Tetragonal SrRuO2S from first principles

The starting structure is that of SrRuO3 (Pm-3m), with 1/3 of the O replaced by S in one ordered arrangement.

How was it computed?
PBE: plane-wave DFT (VASP), gave the structure
MACE-MPA-0: machine-learned potential, relaxed for itself

Computing times, on virtual CPUs of a shared server
Method | k-points | One run
PBE (VASP) | 9×9×7 | 3.1 min on 2 CPUs
MACE-MPA-0 | n/a | under 1 s on 1 CPU
One run is the wall time to compute the 5-atom cell from scratch, at fixed geometry with those k-points, plus any analysis of its bands, orbitals and charges, which differs between methods.

A machine-learned potential finds that this structure, once disturbed, distorts and gains at least 90 meV per atom. The density of states is a broadened average over interpolated bands, and can be 20% or more from the value at the Fermi level itself. The formation energy's elemental references include the S8 molecule. Bulk SrRuO2S was computed with parallel spins. At its relaxed geometry under PBE, the lower of two antiparallel starts ends within 15 meV per magnetic atom, so the true order is left open.

Where are the atoms?
The crystal is tetragonal, P4/mmm (No. 123), with a = 3.970 Å, c = 4.959 Å. Its sites are O 2f (0, 1/2, 0); S 1b (0, 0, 1/2); Sr 1d (1/2, 1/2, 1/2); Ru 1a (0, 0, 0).

What does the calculation predict?
Formation energy (eV/atom): PBE gives −1.290, MACE-MPA-0 gives −1.313
Spin moment per atom (μB): PBE gives 0.11
Volume per atom (Å³): PBE gives 15.64, MACE-MPA-0 gives 16.15
Bulk modulus (GPa): MACE-MPA-0 gives 94
Density of states at E_F (states/eV per atom): PBE gives 0.68

It has no band gap in PBE, and the states at the Fermi level are mainly Ru d and O p. With 12×12×9 k-points in place of 9×9×7, PBE gives a spin moment per atom of 0.00 μB.

What is known of its stability?
At 0 K, MACE-MPA-0 finds it unstable, with imaginary vibration at the zone centre (down to 180i cm⁻¹).